Relaxed structures: K4Cu2SbBi

In K4Cu2SbBi, one Sb atom in 4 was replaced by Si, Se or Sn. All runs used one cell of 32 atoms, in which the atoms and the lattice relaxed.

K4Cu2SbBi (Amm2), relaxed in r2SCAN:
{"group": "Amm2", "cell": {"a": 6.295, "b": 10.621, "c": 7.971}, "sites": [["Bi", "2a", 0, 0, 0.5719], ["Cu", "4c", 0.2802, 0, 0.3342], ["K", "4d", 0, 0.1638, 0.9978], ["K", "4e", 0.5, 0.1712, 0.6794], ["Sb", "2b", 0.5, 0, 0.0738]]}

K4Cu2SbBi (Amm2), relaxed in PBEsol:
{"group": "Amm2", "cell": {"a": 6.227, "b": 10.539, "c": 7.887}, "sites": [["Bi", "2a", 0, 0, 0.5737], ["Cu", "4c", 0.2811, 0, 0.3342], ["K", "4d", 0, 0.1645, 0.9988], ["K", "4e", 0.5, 0.1723, 0.679], ["Sb", "2b", 0.5, 0, 0.0709]]}

Si substituting for Sb in K4Cu2SbBi (Amm2), 1 in 4, spin-polarized, relaxed in r2SCAN:
{"group": "Amm2", "cell": {"a": 10.565, "b": 12.665, "c": 15.786}, "sites": [["Bi", "4d", 0, 0.2497, 0.4697], ["Bi", "4e", 0.5, 0.2485, 0.7128], ["Cu", "4d", 0, 0.105, 0.0841], ["Cu", "4d", 0, 0.1051, 0.5899], ["Cu", "4e", 0.5, 0.108, 0.8313], ["Cu", "4e", 0.5, 0.1111, 0.3319], ["K", "4c", 0.168, 0, 0.9071], ["K", "4c", 0.1692, 0, 0.4139], ["K", "4c", 0.3237, 0, 0.6583], ["K", "4c", 0.3276, 0, 0.1611], ["K", "8f", 0.1613, 0.2485, 0.7494], ["K", "8f", 0.3372, 0.249, 0.9992], ["Sb", "2a", 0, 0, 0.2178], ["Sb", "2b", 0.5, 0, 0.4621], ["Sb", "2b", 0.5, 0, 0.9632], ["Si", "2a", 0, 0, 0.7056]]}

Si substituting for Sb in K4Cu2SbBi (Amm2), 1 in 4, spin-polarized, relaxed in PBEsol:
{"group": "Amm2", "cell": {"a": 10.528, "b": 12.584, "c": 15.525}, "sites": [["Bi", "4d", 0, 0.2495, 0.4712], ["Bi", "4e", 0.5, 0.2498, 0.7119], ["Cu", "4d", 0, 0.1001, 0.5889], ["Cu", "4d", 0, 0.1025, 0.0841], ["Cu", "4e", 0.5, 0.1083, 0.8313], ["Cu", "4e", 0.5, 0.1089, 0.3316], ["K", "4c", 0.1695, 0, 0.9067], ["K", "4c", 0.1717, 0, 0.4147], ["K", "4c", 0.3243, 0, 0.6599], ["K", "4c", 0.3268, 0, 0.1614], ["K", "8f", 0.1629, 0.2476, 0.7473], ["K", "8f", 0.3373, 0.2493, 0.9977], ["Sb", "2a", 0, 0, 0.2206], ["Sb", "2b", 0.5, 0, 0.4647], ["Sb", "2b", 0.5, 0, 0.9646], ["Si", "2a", 0, 0, 0.7096]]}

Se substituting for Sb in K4Cu2SbBi (Amm2), 1 in 4, spin-polarized, relaxed in r2SCAN:
{"group": "Amm2", "cell": {"a": 10.555, "b": 12.638, "c": 15.81}, "sites": [["Bi", "4d", 0, 0.247, 0.4742], ["Bi", "4e", 0.5, 0.2488, 0.7142], ["Cu", "4d", 0, 0.0975, 0.586], ["Cu", "4d", 0, 0.1007, 0.0833], ["Cu", "4e", 0.5, 0.1039, 0.8296], ["Cu", "4e", 0.5, 0.1055, 0.3302], ["K", "4c", 0.1721, 0, 0.9098], ["K", "4c", 0.1731, 0, 0.4098], ["K", "4c", 0.3216, 0, 0.6579], ["K", "4c", 0.3267, 0, 0.1592], ["K", "8f", 0.1621, 0.2496, 0.7489], ["K", "8f", 0.3396, 0.2496, 0.9981], ["Sb", "2a", 0, 0, 0.2201], ["Sb", "2b", 0.5, 0, 0.4643], ["Sb", "2b", 0.5, 0, 0.9643], ["Se", "2a", 0, 0, 0.7178]]}

Se substituting for Sb in K4Cu2SbBi (Amm2), 1 in 4, spin-polarized, relaxed in PBEsol:
{"group": "Amm2", "cell": {"a": 10.501, "b": 12.502, "c": 15.651}, "sites": [["Bi", "4d", 0, 0.2468, 0.4703], ["Bi", "4e", 0.5, 0.2488, 0.7136], ["Cu", "4d", 0, 0.1005, 0.5859], ["Cu", "4d", 0, 0.1034, 0.0832], ["Cu", "4e", 0.5, 0.1044, 0.8307], ["Cu", "4e", 0.5, 0.1059, 0.3311], ["K", "4c", 0.1739, 0, 0.9106], ["K", "4c", 0.1752, 0, 0.4093], ["K", "4c", 0.3228, 0, 0.659], ["K", "4c", 0.3268, 0, 0.16], ["K", "8f", 0.1639, 0.2498, 0.2491], ["K", "8f", 0.3386, 0.2497, 0.9983], ["Sb", "2a", 0, 0, 0.2193], ["Sb", "2b", 0.5, 0, 0.466], ["Sb", "2b", 0.5, 0, 0.9664], ["Se", "2a", 0, 0, 0.7144]]}

Sn substituting for Sb in K4Cu2SbBi (Amm2), 1 in 4, spin-polarized, relaxed in r2SCAN:
{"group": "Amm2", "cell": {"a": 10.711, "b": 12.737, "c": 15.777}, "sites": [["Bi", "4d", 0, 0.2477, 0.9684], ["Bi", "4e", 0.5, 0.2489, 0.2143], ["Cu", "4d", 0, 0.097, 0.5769], ["Cu", "4d", 0, 0.104, 0.0833], ["Cu", "4e", 0.5, 0.1087, 0.3327], ["Cu", "4e", 0.5, 0.111, 0.8334], ["K", "4c", 0.1732, 0, 0.9125], ["K", "4c", 0.1739, 0, 0.4113], ["K", "4c", 0.3295, 0, 0.1614], ["K", "4c", 0.3322, 0, 0.662], ["K", "8f", 0.1652, 0.2493, 0.2481], ["K", "8f", 0.3376, 0.2493, 0.4994], ["Sb", "2a", 0, 0, 0.2169], ["Sb", "2b", 0.5, 0, 0.4639], ["Sb", "2b", 0.5, 0, 0.9635], ["Sn", "2a", 0, 0, 0.7159]]}

Sn substituting for Sb in K4Cu2SbBi (Amm2), 1 in 4, spin-polarized, relaxed in PBEsol:
{"group": "Amm2", "cell": {"a": 10.63, "b": 12.61, "c": 15.592}, "sites": [["Bi", "4d", 0, 0.2473, 0.9672], ["Bi", "4e", 0.5, 0.2491, 0.2135], ["Cu", "4d", 0, 0.0979, 0.5775], ["Cu", "4d", 0, 0.1036, 0.0834], ["Cu", "4e", 0.5, 0.108, 0.3326], ["Cu", "4e", 0.5, 0.1098, 0.8332], ["K", "4c", 0.1744, 0, 0.9127], ["K", "4c", 0.1747, 0, 0.4118], ["K", "4c", 0.3286, 0, 0.1617], ["K", "4c", 0.3308, 0, 0.6622], ["K", "8f", 0.166, 0.2492, 0.2476], ["K", "8f", 0.3371, 0.2494, 0.4986], ["Sb", "2a", 0, 0, 0.2185], ["Sb", "2b", 0.5, 0, 0.4654], ["Sb", "2b", 0.5, 0, 0.9652], ["Sn", "2a", 0, 0, 0.7176]]}
